Relaxed structures: Pt2Ga3

In Pt2Ga3, every Ga atom was replaced by Al or In. Each began in the structure of Pt2Ga3, and the atoms and the lattice relaxed within its symmetry.

Pt2Al3 (P-3m1), held on the lattice of Pt2Ga3, relaxed in PBE (VASP):
{"group": "P-3m1", "cell": {"a": 4.308, "c": 5.293}, "sites": [["Al", "1a", 0, 0, 0], ["Al", "2d", "1/3", "2/3", 0.6483], ["Pt", "2d", "1/3", "2/3", 0.1674]]}
